Relaxed structures: Y2ScGe2

Films of Y2ScGe2 with (100) faces were cut to different thicknesses. Each has the bulk's composition, and bare surfaces. Indices refer to the conventional cell of the ordered crystal (P4/mbm). The in-plane lattice was held at the bulk's, and all atoms relaxed.

Y2ScGe2 (P4/mbm), relaxed in PBEsol:
{"group": "P4/mbm", "cell": {"a": 7.259, "c": 4.209}, "sites": [["Ge", "4h", 0.1279, 0.3721, 0.5], ["Sc", "2b", 0, 0, 0.5], ["Y", "4g", 0.1738, 0.6738, 0]]}

The (100) surface of Y2ScGe2 (P4/mbm), 3.6 Å film, relaxed in r2SCAN:
5
Lattice="7.332 0 0 0 4.2654 0 0 0 15.5226" pbc="T T F"
Y 4.776 0 6.57
Ge 2.662 2.133 6.945
Sc 0 2.133 7.761
Ge 4.67 2.133 8.577
Y 2.556 0 8.953

The (100) surface of Y2ScGe2 (P4/mbm), 3.6 Å film, relaxed in PBEsol:
5
Lattice="7.2588 0 0 0 4.2092 0 0 0 15.5226" pbc="T T F"
Y 4.773 0 6.616
Ge 2.64 2.105 6.928
Sc 0 2.105 7.761
Ge 4.618 2.105 8.594
Y 2.486 0 8.907

The (100) surface of Y2ScGe2 (P4/mbm), 7.3 Å film, relaxed in r2SCAN:
10
Lattice="7.332 0 0 0 4.2654 0 0 0 19.1527" pbc="T T F"
Y 4.743 0 6.548
Ge 2.809 2.133 6.893
Sc 0.092 2.133 7.651
Ge 4.617 2.133 8.714
Y 2.403 0 9.081
Y 6.069 0 10.072
Ge 0.951 2.133 10.438
Sc 3.758 2.133 11.502
Ge 6.475 2.133 12.26
Y 1.077 0 12.604

The (100) surface of Y2ScGe2 (P4/mbm), 7.3 Å film, relaxed in PBEsol:
10
Lattice="7.2588 0 0 0 4.2092 0 0 0 19.1527" pbc="T T F"
Y 4.711 0 6.586
Ge 2.771 2.105 6.9
Sc 0.085 2.105 7.692
Ge 4.575 2.105 8.719
Y 2.376 0 9.079
Y 6.005 0 10.074
Ge 0.945 2.105 10.433
Sc 3.714 2.105 11.461
Ge 6.401 2.105 12.253
Y 1.081 0 12.567

The (100) surface of Y2ScGe2 (P4/mbm), 10.9 Å film, relaxed in r2SCAN:
15
Lattice="7.332 0 0 0 4.2654 0 0 0 22.7828" pbc="T T F"
Y 4.837 0 6.529
Ge 2.913 2.133 6.844
Sc 0.165 2.133 7.702
Ge 4.708 2.133 8.668
Y 2.448 0 9.027
Y 6.118 0 10.108
Ge 0.974 2.133 10.409
Sc 3.666 2.133 11.391
Ge 6.358 2.133 12.374
Y 1.214 0 12.675
Y 4.884 0 13.756
Ge 2.624 2.133 14.115
Sc 7.167 2.133 15.081
Ge 4.419 2.133 15.938
Y 2.495 0 16.254

The (100) surface of Y2ScGe2 (P4/mbm), 10.9 Å film, relaxed in PBEsol:
15
Lattice="7.2588 0 0 0 4.2092 0 0 0 22.7828" pbc="T T F"
Y 4.787 0 6.583
Ge 2.858 2.105 6.874
Sc 0.147 2.105 7.751
Ge 4.646 2.105 8.697
Y 2.41 0 9.054
Y 6.047 0 10.118
Ge 0.951 2.105 10.433
Sc 3.629 2.105 11.391
Ge 6.308 2.105 12.35
Y 1.212 0 12.665
Y 4.848 0 13.729
Ge 2.613 2.105 14.086
Sc 7.112 2.105 15.032
Ge 4.4 2.105 15.909
Y 2.472 0 16.2

The (100) surface of Y2ScGe2 (P4/mbm), 14.5 Å film, relaxed in r2SCAN:
20
Lattice="7.332 0 0 0 4.2654 0 0 0 26.4129" pbc="T T F"
Y 4.791 0 6.511
Ge 2.86 2.133 6.842
Sc 0.104 2.133 7.67
Ge 4.655 2.133 8.657
Y 2.388 0 9.004
Y 6.074 0 10.093
Ge 0.918 2.133 10.394
Sc 3.636 2.133 11.396
Ge 6.331 2.133 12.326
Y 1.236 0 12.645
Y 4.902 0 13.768
Ge 2.665 2.133 14.087
Sc 7.302 2.133 15.017
Ge 4.584 2.133 16.019
Y 2.408 0 16.32
Y 6.054 0 17.409
Ge 0.989 2.133 17.756
Sc 3.77 2.133 18.743
Ge 6.526 2.133 19.571
Y 1.125 0 19.902

The (100) surface of Y2ScGe2 (P4/mbm), 14.5 Å film, relaxed in PBEsol:
20
Lattice="7.2588 0 0 0 4.2092 0 0 0 26.4129" pbc="T T F"
Y 4.75 0 6.582
Ge 2.816 2.105 6.887
Sc 0.097 2.105 7.736
Ge 4.604 2.105 8.702
Y 2.363 0 9.049
Y 6.011 0 10.123
Ge 0.904 2.105 10.434
Sc 3.604 2.105 11.411
Ge 6.283 2.105 12.327
Y 1.231 0 12.655
Y 4.86 0 13.758
Ge 2.654 2.105 14.086
Sc 7.234 2.105 15.002
Ge 4.533 2.105 15.979
Y 2.382 0 16.29
Y 5.992 0 17.364
Ge 0.975 2.105 17.711
Sc 3.727 2.105 18.677
Ge 6.446 2.105 19.526
Y 1.121 0 19.831
